AuNbP2 (R-3m)

This crystal was derived from AgTaN2 (R-3m; itself made from NaNbN2 by substitution) by replacing N by P, then replacing Ta by Nb, then replacing Ag by Au.

PBEsol: plane-wave DFT (VASP), gave the structure
PET-MAD-S 1.6: machine-learned potential, relaxed for itself

Computing times, on virtual CPUs of a shared server
Method | k-points | One run
PBEsol (VASP) | 14×14×14 | 3.6 min on 2 CPUs
PET-MAD-S 1.6 | n/a | under 1 s on 1 CPU
One run is the wall time to compute the 4-atom cell from scratch, at fixed geometry with those k-points, plus any analysis of its bands, orbitals and charges, which differs between methods.

A machine-learned potential finds that this structure, once disturbed, distorts and gains at least 256 meV per atom. The density of states is a broadened average over interpolated bands, and can be 20% or more from the value at the Fermi level itself. The formation energy's elemental references include orthorhombic P. The Fermi velocity is from interpolated bands, which at times puts it 10 to 20% too low.

Method | Formation energy (eV/atom) | Volume per atom (Å³) | Density of states at E_F (states/eV per atom) | Mean Fermi velocity (10⁵ m/s)
PBEsol | −0.123 | 16.14 | 0.42 | 3.7
PET-MAD-S 1.6 | −0.146 | 16.96 | n/a | n/a

It has no band gap in PBEsol.

At 0 K, PET-MAD-S 1.6 finds it unstable against strain.

The crystal is trigonal (R-3m). Its primitive cell in POSCAR format:
AuNbP2
1.0
-3.0969 0 0
1.5485 -2.682 0
1.5485 0.894 7.7745
P Au Nb
2 1 1
Direct
0.487 0.7435 0.2305
0.513 0.2565 0.7695
0 0.5 0.5
0 0 0